Relaxed structures: CaRh3GaGe

In CaRh3GaGe, every Ga atom was replaced by Si or In. Each began in the structure of CaRh3GaGe, and the atoms and the lattice relaxed within its symmetry.

CaRh3GaGe (P-6m2), relaxed in optB88-vdW (VASP):
{"group": "P-6m2", "cell": {"a": 5.676, "c": 3.75}, "sites": [["Ca", "1a", 0, 0, 0], ["Ga", "1c", "1/3", "2/3", 0], ["Ge", "1e", "2/3", "1/3", 0], ["Rh", "3k", 0.5006, 0.0013, 0.5]]}

CaRh3GaGe (P-6m2), relaxed in MS-PBEl (VASP):
{"group": "P-6m2", "cell": {"a": 5.65, "c": 3.721}, "sites": [["Ca", "1a", 0, 0, 0], ["Ga", "1c", "1/3", "2/3", 0], ["Ge", "1e", "2/3", "1/3", 0], ["Rh", "3k", 0.5011, 0.0021, 0.5]]}

CaRh3GaGe (P-6m2), relaxed in r2SCAN+D3(BJ)-ATM+SOC (our DFT code):
{"group": "P-6m2", "cell": {"a": 5.629, "c": 3.705}, "sites": [["Ca", "1a", 0, 0, 0], ["Ga", "1c", "1/3", "2/3", 0], ["Ge", "1e", "2/3", "1/3", 0], ["Rh", "3k", 0.5008, 0.0016, 0.5]]}

CaRh3GaGe (P-6m2), relaxed in AM05 (SIESTA):
{"group": "P-6m2", "cell": {"a": 5.567, "c": 3.782}, "sites": [["Ca", "1a", 0, 0, 0], ["Ga", "1c", "1/3", "2/3", 0], ["Ge", "1e", "2/3", "1/3", 0], ["Rh", "3k", 0.5004, 0.0008, 0.5]]}

CaRh3SiGe (P-6m2), unstable to distortion according to a learned potential, relaxed in r2SCAN (our DFT code):
{"group": "P-6m2", "cell": {"a": 5.617, "c": 3.638}, "sites": [["Ca", "1a", 0, 0, 0], ["Ge", "1e", "2/3", "1/3", 0], ["Rh", "3k", 0.0067, 0.5034, 0.5], ["Si", "1c", "1/3", "2/3", 0]]}

CaRh3SiGe (P-6m2), unstable to distortion according to a learned potential, relaxed in PBEsol (our DFT code):
{"group": "P-6m2", "cell": {"a": 5.572, "c": 3.643}, "sites": [["Ca", "1a", 0, 0, 0], ["Ge", "1e", "2/3", "1/3", 0], ["Rh", "3k", 0.0062, 0.5031, 0.5], ["Si", "1c", "1/3", "2/3", 0]]}

CaRh3SiGe (P-6m2), unstable to distortion according to a learned potential, relaxed in optB88-vdW (VASP):
{"group": "P-6m2", "cell": {"a": 5.647, "c": 3.672}, "sites": [["Ca", "1a", 0, 0, 0], ["Ge", "1e", "2/3", "1/3", 0], ["Rh", "3k", 0.0066, 0.5033, 0.5], ["Si", "1c", "1/3", "2/3", 0]]}

CaRh3SiGe (P-6m2), unstable to distortion according to a learned potential, relaxed in MS-PBEl (VASP):
{"group": "P-6m2", "cell": {"a": 5.626, "c": 3.637}, "sites": [["Ca", "1a", 0, 0, 0], ["Ge", "1e", "2/3", "1/3", 0], ["Rh", "3k", 0.0061, 0.503, 0.5], ["Si", "1c", "1/3", "2/3", 0]]}

CaRh3SiGe (P-6m2), unstable to distortion according to a learned potential, relaxed in r2SCAN+D3(BJ)-ATM+SOC (our DFT code):
{"group": "P-6m2", "cell": {"a": 5.595, "c": 3.633}, "sites": [["Ca", "1a", 0, 0, 0], ["Ge", "1e", "2/3", "1/3", 0], ["Rh", "3k", 0.0065, 0.5033, 0.5], ["Si", "1c", "1/3", "2/3", 0]]}

CaRh3SiGe (P-6m2), unstable to distortion according to a learned potential, relaxed in AM05 (SIESTA):
{"group": "P-6m2", "cell": {"a": 5.567, "c": 3.671}, "sites": [["Ca", "1a", 0, 0, 0], ["Ge", "1e", "2/3", "1/3", 0], ["Rh", "3k", 0.0067, 0.5033, 0.5], ["Si", "1c", "1/3", "2/3", 0]]}

CaRh3InGe (P-6m2), relaxed in r2SCAN (our DFT code):
{"group": "P-6m2", "cell": {"a": 5.767, "c": 3.862}, "sites": [["Ca", "1a", 0, 0, 0], ["Ge", "1e", "2/3", "1/3", 0], ["In", "1c", "1/3", "2/3", 0], ["Rh", "3k", 0.5085, 0.0169, 0.5]]}

CaRh3InGe (P-6m2), relaxed in PBEsol (our DFT code):
{"group": "P-6m2", "cell": {"a": 5.693, "c": 3.887}, "sites": [["Ca", "1a", 0, 0, 0], ["Ge", "1e", "2/3", "1/3", 0], ["In", "1c", "1/3", "2/3", 0], ["Rh", "3k", 0.5078, 0.0156, 0.5]]}

CaRh3InGe (P-6m2), relaxed in optB88-vdW (VASP):
{"group": "P-6m2", "cell": {"a": 5.779, "c": 3.918}, "sites": [["Ca", "1a", 0, 0, 0], ["Ge", "1e", "2/3", "1/3", 0], ["In", "1c", "1/3", "2/3", 0], ["Rh", "3k", 0.508, 0.016, 0.5]]}

CaRh3InGe (P-6m2), relaxed in MS-PBEl (VASP):
{"group": "P-6m2", "cell": {"a": 5.768, "c": 3.871}, "sites": [["Ca", "1a", 0, 0, 0], ["Ge", "1e", "2/3", "1/3", 0], ["In", "1c", "1/3", "2/3", 0], ["Rh", "3k", 0.5087, 0.0174, 0.5]]}

CaRh3InGe (P-6m2), relaxed in r2SCAN+D3(BJ)-ATM+SOC (our DFT code):
{"group": "P-6m2", "cell": {"a": 5.734, "c": 3.865}, "sites": [["Ca", "1a", 0, 0, 0], ["Ge", "1e", "2/3", "1/3", 0], ["In", "1c", "1/3", "2/3", 0], ["Rh", "3k", 0.5081, 0.0162, 0.5]]}

CaRh3InGe (P-6m2), relaxed in HSE06 (our DFT code):
{"group": "P-6m2", "cell": {"a": 5.831, "c": 3.785}, "sites": [["Ca", "1a", 0, 0, 0], ["Ge", "1e", "2/3", "1/3", 0], ["In", "1c", "1/3", "2/3", 0], ["Rh", "3k", 0.5096, 0.0193, 0.5]]}

CaRh3InGe (P-6m2), relaxed in AM05 (SIESTA):
{"group": "P-6m2", "cell": {"a": 5.663, "c": 3.957}, "sites": [["Ca", "1a", 0, 0, 0], ["Ge", "1e", "2/3", "1/3", 0], ["In", "1c", "1/3", "2/3", 0], ["Rh", "3k", 0.5073, 0.0146, 0.5]]}
